CdGa4Bi4S (R3m)

The starting structure is a calculated one, made by putting other elements into a structure from the Materials Project or the Crystallography Open Database and relaxing it with the learned potential PET-OMat.

r2SCAN: meta-GGA DFT (our DFT code), gave the structure
PBEsol: plane-wave DFT (our DFT code), relaxed for itself
PET-OMAD-S: machine-learned potential, relaxed for itself

Computing times, on virtual CPUs of a shared AMD EPYC server
Method | k-points | One run
r2SCAN (our DFT code) | 6×6×6 | 81 s on 2 CPUs
r2SCAN (VASP) | 6×6×6 | not given
PBEsol (our DFT code) | 6×6×6 | 90 s on 1 CPU
r2SCAN+D4 (our DFT code) | 6×6×6 | 87 s on 1 CPU
HSE06 (our DFT code) | 4×4×4 | 2.1 min on 4 CPUs
HISS (our DFT code) | 4×4×4 | 2.4 min on 4 CPUs
PET-OMAD-S | n/a | under 1 s on 1 CPU
One run is the wall time to compute the 10-atom cell from scratch, at fixed geometry with those k-points, plus any analysis of its bands, orbitals and charges, which differs between methods. Semilocal runs correct the energies, forces and stresses of HSE06 (our DFT code) and HISS (our DFT code) for a coarse k-mesh, and a single run's time leaves them out.

The formation energy's elemental references include the S8 molecule.

The crystal is trigonal (R3m). Its primitive cell in POSCAR format:
CdGa4Bi4S
1.0
-4.4448 0 0
-2.2224 -3.8493 0
2.2224 1.2831 17.9807
S Ga Cd Bi
1 4 1 4
Direct
0.6517 0.6517 0.955
0.8054 0.8054 0.4162
0.6085 0.6085 0.8255
0.4037 0.4037 0.2112
0.2071 0.2071 0.6213
0 0 0.9999
0.8564 0.8564 0.5692
0.4548 0.4548 0.3643
0.258 0.258 0.7741
0.0532 0.0532 0.1597

At 0 K, PBEsol finds no imaginary vibration at the zone centre.

Property | Method and value
Formation energy (eV/atom) | r2SCAN gives −0.158, PBEsol gives −0.060, PET-OMAD-S gives −0.064
Volume per atom (Å³) | r2SCAN gives 30.76, PBEsol gives 30.35, PET-OMAD-S gives 30.27
Bulk modulus (GPa) | PBEsol gives 44, PET-OMAD-S gives 42
Shear modulus (GPa) | PBEsol gives 22, PET-OMAD-S gives 17
Debye temperature from elasticity (K) | PBEsol gives 190, PET-OMAD-S gives 166

It has no band gap in r2SCAN. It has none in HSE06 or HISS either.